Relaxed structures: Ga3AsBi2

Films of Ga3AsBi2 with (010) faces were cut to different thicknesses. Each has the bulk's composition, and bare surfaces. Indices refer to the conventional cell of the ordered crystal (Imm2). The in-plane lattice was held at the bulk's, and all atoms relaxed.

Ga3AsBi2 (Imm2), relaxed in PBEsol (GPAW):
{"group": "Imm2", "cell": {"a": 4.314, "b": 12.964, "c": 6.114}, "sites": [["As", "2b", 0, 0.5, 0.2531], ["Bi", "4d", 0, 0.1658, 0.2477], ["Ga", "2a", 0, 0, 0.9722], ["Ga", "4d", 0, 0.346, 0.0147]]}

The (010) surface of Ga3AsBi2 (Imm2), 6.5 Å film, relaxed in PBEsol (GPAW):
6
Lattice="4.3149 -0.0002 0 -0.0003 6.111 0 0 0 17.2978" pbc="T T F"
Bi 0 4.613 6.208
Ga 2.157 3.212 7.049
As 2.157 1.309 8.649
Ga -0.001 5.956 8.649
Ga 2.157 3.212 10.249
Bi 0 4.613 11.09

The (010) surface of Ga3AsBi2 (Imm2), 13.0 Å film, relaxed in PBEsol (GPAW):
12
Lattice="4.3149 -0.0002 0 -0.0003 6.111 0 0 0 23.7801" pbc="T T F"
Bi 0 4.642 6.235
Ga 2.157 3.345 7.192
Ga 0 0.047 8.53
As 2.157 1.398 8.678
Ga 2.157 2.853 10.698
Bi 0 4.52 10.737
Bi 2.157 1.464 13.043
Ga 0 5.909 13.082
As 0 4.454 15.102
Ga 2.157 3.103 15.25
Ga 0 0.289 16.588
Bi 2.158 1.587 17.545

The (010) surface of Ga3AsBi2 (Imm2), 19.4 Å film, relaxed in PBEsol (GPAW):
18
Lattice="4.3149 -0.0002 0 -0.0003 6.111 0 0 0 30.2624" pbc="T T F"
Bi 0 4.672 6.239
Ga 2.157 3.366 7.182
Ga 0 0.062 8.544
As 2.157 1.417 8.664
Ga 2.157 2.892 10.665
Bi 0 4.552 10.763
Bi 2.157 1.486 13.001
Ga 0 5.955 13.109
Ga 2.157 3.193 15.131
As 0 4.528 15.131
Ga 0 5.955 17.154
Bi 2.157 1.486 17.261
Bi 0 4.552 19.499
Ga 2.157 2.892 19.597
As 2.157 1.417 21.598
Ga 0 0.062 21.718
Ga 2.157 3.366 23.08
Bi 0 4.672 24.023
